Relaxed structures: W3MoS5Te3

One point defect at a time was put into W3MoS5Te3: S vacancy (site 1 of 5); Te vacancy (site 1 of 3); Mo-on-W antisite (site 2 of 3). The perfect cell has 36 atoms. Its lattice was held, and the atoms relaxed.

W3MoS5Te3 (P3m1), relaxed in rVV10:
{"group": "P3m1", "cell": {"a": 3.344, "c": 26.368}, "sites": [["Mo", "1a", 0, 0, 0.3787], ["S", "1a", 0, 0, 0.1816], ["S", "1a", 0, 0, 0.5766], ["S", "1a", 0, 0, 0.6936], ["S", "1b", "1/3", "2/3", 0.8093], ["S", "1b", "1/3", "2/3", 0.926], ["Te", "1a", 0, 0, 0.05], ["Te", "1b", "1/3", "2/3", 0.3053], ["Te", "1b", "1/3", "2/3", 0.4518], ["W", "1a", 0, 0, 0.8677], ["W", "1b", "1/3", "2/3", 0.1242], ["W", "1b", "1/3", "2/3", 0.6351]]}

A neutral S vacancy (site 1 of 5) in W3MoS5Te3 (P3m1), 36-atom cell, spin-polarized, relaxed in rVV10:
{"group": "P31m", "cell": {"a": 5.791, "c": 26.368}, "sites": [["Mo", "1a", 0, 0, 0.3779], ["Mo", "2b", "1/3", "2/3", 0.3777], ["S", "1a", 0, 0, 0.5762], ["S", "1a", 0, 0, 0.6933], ["S", "2b", "1/3", "2/3", 0.1816], ["S", "2b", "1/3", "2/3", 0.5762], ["S", "2b", "1/3", "2/3", 0.6933], ["S", "3c", 0, 0.6666, 0.8096], ["S", "3c", 0, 0.6667, 0.9264], ["Te", "1a", 0, 0, 0.0502], ["Te", "2b", "1/3", "2/3", 0.0525], ["Te", "3c", 0, 0.6665, 0.451], ["Te", "3c", 0, 0.6674, 0.3044], ["W", "1a", 0, 0, 0.868], ["W", "2b", "1/3", "2/3", 0.868], ["W", "3c", 0, "2/3", 0.6348], ["W", "3c", 0, 0.6772, 0.1253]]}

A neutral S vacancy (site 1 of 5) in W3MoS5Te3 (P3m1), 36-atom cell, spin-polarized, relaxed in r2SCAN+rVV10:
{"group": "P31m", "cell": {"a": 5.704, "c": 26.345}, "sites": [["Mo", "1a", 0, 0, 0.3779], ["Mo", "2b", "1/3", "2/3", 0.3777], ["S", "1a", 0, 0, 0.5765], ["S", "1a", 0, 0, 0.6922], ["S", "2b", "1/3", "2/3", 0.1807], ["S", "2b", "1/3", "2/3", 0.5766], ["S", "2b", "1/3", "2/3", 0.6922], ["S", "3c", 0, 0.6666, 0.8106], ["S", "3c", 0, 0.6667, 0.9259], ["Te", "1a", 0, 0, 0.0518], ["Te", "2b", "1/3", "2/3", 0.0533], ["Te", "3c", 0, 0.6665, 0.4497], ["Te", "3c", 0, 0.6673, 0.3057], ["W", "1a", 0, 0, 0.8683], ["W", "2b", "1/3", "2/3", 0.8683], ["W", "3c", 0, "2/3", 0.6344], ["W", "3c", 0, 0.6753, 0.125]]}

A neutral Te vacancy (site 1 of 3) in W3MoS5Te3 (P3m1), 36-atom cell, spin-polarized, relaxed in rVV10:
{"group": "P31m", "cell": {"a": 5.791, "c": 26.368}, "sites": [["Mo", "3c", 0, 0.3156, 0.377], ["S", "1a", 0, 0, 0.8098], ["S", "1a", 0, 0, 0.9265], ["S", "2b", "1/3", "2/3", 0.8098], ["S", "2b", "1/3", "2/3", 0.9265], ["S", "3c", 0, 0.3333, 0.6933], ["S", "3c", 0, 0.3333, 0.183], ["S", "3c", 0, 0.3336, 0.5762], ["Te", "1a", 0, 0, 0.4531], ["Te", "2b", "1/3", "2/3", 0.3043], ["Te", "2b", "1/3", "2/3", 0.4476], ["Te", "3c", 0, 0.3333, 0.0515], ["W", "1a", 0, 0, 0.1258], ["W", "1a", 0, 0, 0.6347], ["W", "2b", "1/3", "2/3", 0.1257], ["W", "2b", "1/3", "2/3", 0.6348], ["W", "3c", 0, 0.3333, 0.8682]]}

A neutral Te vacancy (site 1 of 3) in W3MoS5Te3 (P3m1), 36-atom cell, spin-polarized, relaxed in r2SCAN+rVV10:
{"group": "P31m", "cell": {"a": 5.704, "c": 26.345}, "sites": [["Mo", "3c", 0, 0.3184, 0.3772], ["S", "1a", 0, 0, 0.8108], ["S", "1a", 0, 0, 0.9262], ["S", "2b", "1/3", "2/3", 0.8108], ["S", "2b", "1/3", "2/3", 0.9262], ["S", "3c", 0, 0.3332, 0.1822], ["S", "3c", 0, 0.3333, 0.6922], ["S", "3c", 0, 0.3336, 0.5766], ["Te", "1a", 0, 0, 0.4513], ["Te", "2b", "1/3", "2/3", 0.3054], ["Te", "2b", "1/3", "2/3", 0.4469], ["Te", "3c", 0, 0.3333, 0.0526], ["W", "1a", 0, 0, 0.1255], ["W", "1a", 0, 0, 0.6344], ["W", "2b", "1/3", "2/3", 0.1255], ["W", "2b", "1/3", "2/3", 0.6344], ["W", "3c", 0, "1/3", 0.8685]]}

A neutral Mo-on-W antisite (site 2 of 3) in W3MoS5Te3 (P3m1), 36-atom cell, relaxed in rVV10:
{"group": "P31m", "cell": {"a": 5.791, "c": 26.368}, "sites": [["Mo", "1a", 0, 0, 0.6351], ["Mo", "3c", 0, 0.3333, 0.3789], ["S", "1a", 0, 0, 0.8091], ["S", "1a", 0, 0, 0.9258], ["S", "2b", "1/3", "2/3", 0.8091], ["S", "2b", "1/3", "2/3", 0.9259], ["S", "3c", 0, "1/3", 0.1816], ["S", "3c", 0, 0.3352, 0.6934], ["S", "3c", 0, 0.3352, 0.5767], ["Te", "1a", 0, 0, 0.3055], ["Te", "1a", 0, 0, 0.4521], ["Te", "2b", "1/3", "2/3", 0.3055], ["Te", "2b", "1/3", "2/3", 0.4521], ["Te", "3c", 0, "1/3", 0.05], ["W", "1a", 0, 0, 0.1242], ["W", "2b", "1/3", "2/3", 0.1242], ["W", "2b", "1/3", "2/3", 0.6351], ["W", "3c", 0, 0.3333, 0.8675]]}

A neutral Mo-on-W antisite (site 2 of 3) in W3MoS5Te3 (P3m1), 36-atom cell, relaxed in r2SCAN+rVV10:
{"group": "P31m", "cell": {"a": 5.704, "c": 26.345}, "sites": [["Mo", "1a", 0, 0, 0.6345], ["Mo", "3c", 0, 0.3333, 0.3786], ["S", "1a", 0, 0, 0.8102], ["S", "1a", 0, 0, 0.9256], ["S", "2b", "1/3", "2/3", 0.8102], ["S", "2b", "1/3", "2/3", 0.9256], ["S", "3c", 0, 0.3333, 0.1811], ["S", "3c", 0, 0.3352, 0.6922], ["S", "3c", 0, 0.3352, 0.5768], ["Te", "1a", 0, 0, 0.3065], ["Te", "1a", 0, 0, 0.4506], ["Te", "2b", "1/3", "2/3", 0.3065], ["Te", "2b", "1/3", "2/3", 0.4506], ["Te", "3c", 0, 0.3333, 0.0514], ["W", "1a", 0, 0, 0.1244], ["W", "2b", "1/3", "2/3", 0.1244], ["W", "2b", "1/3", "2/3", 0.6346], ["W", "3c", 0, 0.3333, 0.8679]]}
